Relaxed structures: TiO2

In TiO2, a fraction x of the Ti atoms was replaced by V. Every composition used one cell of 12 atoms with 4 of these sites, and the atoms and the lattice relaxed.

TiO2 (I41/amd), relaxed in r2SCAN (VASP):
{"group": "I4_1/amd", "origin": 2, "cell": {"a": 3.787, "c": 9.589}, "sites": [["O", "8e", 0, 0.25, 0.1676], ["Ti", "4b", 0, 0.25, 0.375]]}

Ti3VO8 (C222), spin-polarized, relaxed in r2SCAN (VASP):
{"group": "C222", "cell": {"a": 5.371, "b": 9.414, "c": 5.368}, "sites": [["O", "4g", 0, 0.2105, 0], ["O", "4h", 0, 0.2973, 0.5], ["O", "8l", 0.2496, 0.0411, 0.251], ["Ti", "2a", 0, 0, 0], ["Ti", "4k", 0.25, 0.25, 0.2472], ["V", "2c", 0, 0.5, 0.5]]}

TiVO4 (I-4m2), spin-polarized, relaxed in r2SCAN (VASP):
{"group": "I-4m2", "cell": {"a": 3.754, "c": 9.448}, "sites": [["O", "4e", 0, 0, 0.2945], ["O", "4f", 0, 0.5, 0.0376], ["Ti", "2c", 0, 0.5, 0.25], ["V", "2b", 0, 0, 0.5]]}

TiV3O8 (C222), spin-polarized, unstable to distortion according to a learned potential, relaxed in PBEsol (VASP):
{"group": "C222", "cell": {"a": 5.291, "b": 9.266, "c": 5.286}, "sites": [["O", "4g", 0, 0.2917, 0], ["O", "4h", 0, 0.2146, 0.5], ["O", "8l", 0.2482, 0.4574, 0.2468], ["Ti", "2d", 0, 0, 0.5], ["V", "2b", 0, 0.5, 0], ["V", "4k", 0.25, 0.25, 0.2524]]}

VO2 (I41/amd), spin-polarized, relaxed in r2SCAN (VASP):
{"group": "I4_1/amd", "origin": 2, "cell": {"a": 3.776, "c": 9.105}, "sites": [["O", "8e", 0, 0.25, 0.1666], ["V", "4b", 0, 0.25, 0.375]]}
